Relaxed structures: CoNiAl2

In CoNiAl2 at 6 GPa, every Ni atom was replaced by Cu, Ru, Ag or Pt. Each began in the structure of CoNiAl2, and the atoms and the lattice relaxed at 6 GPa within its symmetry.

CoCuAl2 (P4/mmm), at 6 GPa, spin-polarized, relaxed in PBEsol (VASP):
{"group": "P4/mmm", "cell": {"a": 2.824, "c": 5.842}, "sites": [["Al", "2h", 0.5, 0.5, 0.2358], ["Co", "1a", 0, 0, 0], ["Cu", "1b", 0, 0, 0.5]]}

CoAgAl2 (P4/mmm), at 6 GPa, spin-polarized, relaxed in PBEsol (VASP):
{"group": "P4/mmm", "cell": {"a": 2.823, "c": 6.561}, "sites": [["Ag", "1b", 0, 0, 0.5], ["Al", "2h", 0.5, 0.5, 0.2102], ["Co", "1a", 0, 0, 0]]}

CoPtAl2 (P4/mmm), at 6 GPa, spin-polarized, relaxed in PBEsol (VASP):
{"group": "P4/mmm", "cell": {"a": 2.937, "c": 5.781}, "sites": [["Al", "2h", 0.5, 0.5, 0.2282], ["Co", "1a", 0, 0, 0], ["Pt", "1b", 0, 0, 0.5]]}
